Relaxed structures: BAs

Films of BAs with (110) faces were cut to different thicknesses. Each has the bulk's composition, and bare surfaces. The in-plane lattice was held at the bulk's, and all atoms relaxed.

The (110) surface of BAs (F-43m), 8.5 Å film, relaxed in r2SCAN:
10
Lattice="4.7838 0 0 0 3.3827 0 0 0 19.7655" pbc="T T F"
As 2.375 1.691 6.326
B 3.371 0 6.867
As 0.095 0 8.182
B 1.271 1.691 8.173
B 3.651 0 9.883
As 2.457 1.691 9.883
As 0.095 0 11.583
B 1.271 1.691 11.593
B 3.371 0 12.898
As 2.375 1.691 13.44
